Orthorhombic Pd3Co2 from first principles

Pd3Co2 was built from Rh3Co2 (Cmmm) by replacing Rh by Pd.

We optimised the atoms and lattice with plane-wave PBEsol, keeping the symmetry. For comparison we relaxed it with the hybrid HSE06, the machine-learned potential PET-OMat-S and r2SCAN.

Computing times, on virtual CPUs of a shared AMD EPYC server
Method | k-points | One run
PBEsol | 10×10×14 | 98 s on 1 CPU
r2SCAN | 10×10×14 | 84 s on 1 CPU
HSE06 | 8×8×11 | 86 s on 12 CPUs
PET-OMat-S | n/a | under 1 s on 1 CPU
PBEsol+DMFT (w2dynamics) | 14×10×10 | not given
One run is the wall time to compute the 5-atom cell from scratch, at fixed geometry with those k-points, plus any analysis of its bands, orbitals and charges, which differs between methods. DMFT's k-points and times are for primitive cells, which can have fewer atoms, and one run covers its bands and all the iterations of its loop.

HSE06 tends to make a metal's bands too wide and its moments too large, so a GGA is often nearer to measurement. The density of states is a broadened average over interpolated bands, and can be 20% or more from the value at the Fermi level itself. The spins were started parallel, and another order may lie lower.

The crystal is orthorhombic (Cmmm). Its primitive cell in extended XYZ format, in Å:
5
Lattice="1.9915 -6.2143 0 1.9915 6.2143 0 0 0 2.6591" pbc="T T T"
Co 1.992 -3.687 0
Co 1.992 3.687 0
Pd 0 0 0
Pd 1.992 -1.433 1.33
Pd 1.992 1.433 1.33

At 0 K, PBEsol finds no imaginary vibration at the zone centre, though r2SCAN finds it unstable, with imaginary vibration at the zone centre (down to 110i cm⁻¹). In PBEsol it is unstable against its elements.

Property | PBEsol | HSE06 | PET-OMat-S | r2SCAN
Formation energy (eV/atom) | 0.055 | −0.253 | 0.024 | −0.008
Spin moment per atom (μB) | 0.96 | 1.06 | n/a | 1.01
Volume per atom (Å³) | 13.16 | 14.32 | 13.77 | 13.53
Bulk modulus (GPa) | 207 | n/a | 164 | n/a
Density of states at E_F (states/eV per atom) | 1.02 | 0.32 | n/a | 0.72
Shear modulus (GPa) | 76 | n/a | 64 | n/a
Debye temperature from elasticity (K) | 372 | n/a | 342 | n/a
Highest phonon at Γ (cm⁻¹) | 279 | n/a | 251 | 281

It has no band gap in PBEsol, and the states at the Fermi level are mainly Co d and Pd d. It has none in HSE06 either. Dynamical mean-field theory (PBEsol+DMFT in w2dynamics; U = 7.3 eV and J = 0.88 eV on Co d; U = 5.1 eV and J = 0.7 eV on Pd d) describes the paramagnet at 600 K. Such results depend on U and J. The paramagnet is a metal whose quasiparticles are damped, so its mass enhancement is rough. It has a mass enhancement of 4.2 and unscreened d moments of up to 1.7 μB.